Relaxed structures: Mg3ZrAu2

One point defect at a time was put into Mg3ZrAu2: Mg vacancy (next to 5 Au and 8 Mg); Zr-on-Mg antisite (next to 5 Au, 4 Mg and 4 Zr); Au-on-Mg antisite (next to 5 Au, 4 Mg and 4 Zr). The perfect cell has 24 atoms. Its lattice was held, and the atoms relaxed.

A neutral Mg vacancy (next to 5 Au and 8 Mg) in Mg3ZrAu2 (Pmc21), 24-atom cell, relaxed in PBEsol:
23
Lattice="-4.5998 0 -5.8245 4.5998 0 -5.8245 0 -8.4496 0" pbc="T T T"
Mg 0 -2.506 -10.698
Au 0 -5.27 -10.426
Mg 0 -0.291 -8.736
Mg 0 -5.75 -7.683
Au -2.235 -7.131 -7.585
Au 2.235 -7.131 -7.585
Au 0 -2.961 -7.573
Mg -2.358 -1.374 -6.98
Mg 2.358 -1.374 -6.98
Zr -2.254 -4.345 -6.08
Zr 2.254 -4.345 -6.08
Mg 0 -8.133 -5.83
Mg 0 -2.664 -4.782
Mg -2.561 -7.134 -4.66
Mg 2.561 -7.134 -4.66
Au 0 -5.581 -4.571
Au -2.241 -1.38 -4.132
Au 2.241 -1.38 -4.132
Zr -2.256 -4.195 -3.157
Zr 2.256 -4.195 -3.157
Mg 0 -0.126 -2.838
Au 0 -3.005 -1.774
Mg 0 -5.887 -1.56

A neutral Zr-on-Mg antisite (next to 5 Au, 4 Mg and 4 Zr) in Mg3ZrAu2 (Pmc21), 24-atom cell, relaxed in PBEsol:
24
Lattice="-4.5998 0 -5.8245 4.5998 0 -5.8245 0 -8.4496 0" pbc="T T T"
Mg 0 -8.126 -11.592
Au 0 -5.447 -10.635
Mg 0 -2.67 -10.646
Mg 0 -0.353 -8.689
Zr 0 -5.75 -7.926
Au 0 -2.891 -7.638
Au -2.287 -7.226 -7.242
Au 2.287 -7.226 -7.242
Mg -2.314 -1.48 -7.059
Mg 2.314 -1.48 -7.059
Zr -2.24 -4.45 -6.12
Zr 2.24 -4.45 -6.12
Mg 0 -8.094 -5.776
Mg 0 -2.593 -4.911
Au 0 -5.395 -4.687
Au -2.311 -1.26 -4.346
Au 2.311 -1.26 -4.346
Mg -2.282 -6.97 -4.167
Mg 2.282 -6.97 -4.167
Zr -2.243 -3.963 -3.196
Zr 2.243 -3.963 -3.196
Mg 0 -0.414 -2.858
Mg 0 -5.879 -1.972
Au 0 -3.082 -1.694

A neutral Au-on-Mg antisite (next to 5 Au, 4 Mg and 4 Zr) in Mg3ZrAu2 (Pmc21), 24-atom cell, relaxed in PBEsol:
24
Lattice="-4.5998 0 -5.8245 4.5998 0 -5.8245 0 -8.4496 0" pbc="T T T"
Mg 0 -2.669 -10.716
Au 0 -5.462 -10.571
Mg 0 -0.19 -8.707
Au 0 -5.712 -7.687
Au 0 -2.856 -7.598
Au -2.359 -7.208 -7.322
Au 2.359 -7.208 -7.322
Mg -2.315 -1.473 -7.104
Mg 2.315 -1.473 -7.104
Zr -2.21 -4.444 -6.131
Zr 2.21 -4.444 -6.131
Mg 0 -7.968 -5.881
Mg 0 -2.618 -4.798
Au 0 -5.451 -4.539
Au -2.33 -1.331 -4.306
Au 2.33 -1.331 -4.306
Mg -2.324 -7.029 -4.248
Mg 2.324 -7.029 -4.248
Zr -2.376 -4.144 -3.167
Zr 2.376 -4.144 -3.167
Mg 0 -0.259 -2.92
Mg 0 -5.768 -1.835
Au 0 -3.019 -1.806
Mg 0 -8.167 -0.017
